Relaxed structures: PtTeSe4

In PtTeSe4, one Se atom in 24 (2-fold site) was replaced by P, As or Sb. All runs used one cell of 36 atoms, in which the atoms and the lattice relaxed.

PtTeSe4 (C2/m), relaxed in rVV10:
{"group": "C2/m", "cell": {"a": 12.373, "b": 3.902, "c": 7.124, "beta": 121.27}, "sites": [["Pt", "2a", 0, 0, 0], ["Se", "4i", 0.1315, 0.5, 0.261], ["Se", "4i", 0.1478, 0, 0.8373], ["Te", "2d", 0, 0.5, 0.5]]}

P substituting for Se (2-fold site) in PtTeSe4 (C2/m), 1 in 24, relaxed in rVV10:
36
Lattice="-6.518 -5.8473 0.924 6.518 -5.8473 -0.924 6.1901 0 10.6254" pbc="T T T"
Se 1.685 -5.847 -0.213
Pt -0.032 -7.741 0.007
Pt -0.032 -3.954 0.007
P -1.531 -5.847 0.234
Se 6.877 -5.847 1.685
Te 4.811 -7.798 2.199
Te 4.811 -3.897 2.199
Se 0.352 -7.789 2.57
Se 0.352 -3.906 2.57
Se 2.757 -9.748 2.702
Se 2.757 -1.946 2.702
Se 2.747 -5.847 2.751
Te -1.71 -5.847 2.99
Se 7.92 -5.847 4.604
Se 4.814 -7.794 5.1
Se 4.814 -3.901 5.1
Pt 3.114 -9.751 5.313
Pt 3.11 -5.847 5.34
Pt 3.114 -1.944 5.313
Se 1.407 -7.795 5.53
Se 1.407 -3.9 5.53
Se -1.699 -5.847 6.057
Te 7.89 -5.847 7.49
Se 3.44 -9.735 7.914
Se 3.44 -1.96 7.914
Se 5.806 -7.777 8.041
Se 3.426 -5.847 8.004
Se 5.806 -3.917 8.041
Te 1.352 -7.794 8.449
Te 1.352 -3.9 8.449
Se -0.756 -5.847 8.93
Pt 12.681 -5.847 9.692
Se 7.915 -9.815 10.359
Se 7.915 -1.879 10.359
Se 4.461 -9.734 10.859
Se 4.461 -1.96 10.859

As substituting for Se (2-fold site) in PtTeSe4 (C2/m), 1 in 24, relaxed in rVV10:
36
Lattice="-6.5052 -5.8646 0.9375 6.5052 -5.8646 -0.9375 6.1576 0 10.6451" pbc="T T T"
Se 1.636 -5.865 -0.206
Se 6.894 -5.865 1.706
Te 4.813 -7.818 2.195
Te 4.813 -3.911 2.195
Se 0.345 -7.823 2.544
Se 0.345 -3.906 2.544
Se 2.769 -9.793 2.729
Se 2.738 -5.865 2.733
Se 2.769 -1.937 2.729
Te -1.7 -5.865 3.077
Se 7.883 -5.865 4.607
Se 4.789 -7.816 5.097
Se 4.789 -3.913 5.097
Pt 3.094 -9.778 5.339
Pt 3.089 -5.865 5.324
Pt 3.094 -1.951 5.339
Se 1.391 -7.816 5.527
Se 1.391 -3.913 5.527
Se -1.704 -5.865 6.153
Te 7.839 -5.865 7.513
Se 3.399 -9.76 7.936
Se 3.399 -1.97 7.936
Se 3.391 -5.865 8.008
Se 5.774 -7.808 8.064
Se 5.774 -3.921 8.064
Te 1.325 -7.818 8.45
Te 1.325 -3.911 8.45
Se -0.779 -5.865 8.948
Se 7.93 -9.858 10.352
Se 7.93 -1.872 10.352
Pt 6.129 -7.808 10.641
Pt 6.129 -3.921 10.641
Se 4.468 -9.802 10.882
As 4.47 -5.865 10.865
Se 4.468 -1.927 10.882
Pt -0.328 -5.865 11.571

Sb substituting for Se (2-fold site) in PtTeSe4 (C2/m), 1 in 24, relaxed in rVV10:
36
Lattice="-6.4875 -5.8941 0.946 6.4875 -5.8941 -0.946 6.1353 0 10.712" pbc="T T T"
Se 1.596 -5.894 -0.18
Se -1.62 -9.904 0.246
Se -1.62 -1.884 0.246
Se 6.927 -5.894 1.769
Te 4.821 -7.846 2.201
Te 4.821 -3.942 2.201
Se 0.335 -7.88 2.526
Se 0.335 -3.908 2.526
Se 2.716 -5.894 2.711
Se 2.781 -9.859 2.793
Se 2.781 -1.929 2.793
Te -1.697 -5.894 3.211
Se 7.834 -5.894 4.643
Se 4.755 -7.849 5.112
Se 4.755 -3.939 5.112
Pt 3.059 -5.894 5.314
Pt 3.071 -9.824 5.394
Pt 3.071 -1.964 5.394
Se 1.372 -7.852 5.542
Se 1.372 -3.936 5.542
Se -1.702 -5.894 6.288
Te 7.8 -5.894 7.576
Se 3.354 -9.801 7.981
Se 3.348 -5.894 8.013
Se 3.354 -1.987 7.981
Se 5.764 -7.853 8.136
Se 5.764 -3.935 8.136
Te 1.302 -7.863 8.464
Te 1.302 -3.925 8.464
Se -0.797 -5.894 8.989
Se 7.992 -9.929 10.372
Se 7.992 -1.859 10.372
Pt 6.108 -7.888 10.705
Pt 6.108 -3.9 10.705
Sb 4.241 -5.894 10.917
Pt -0.244 -5.894 11.637
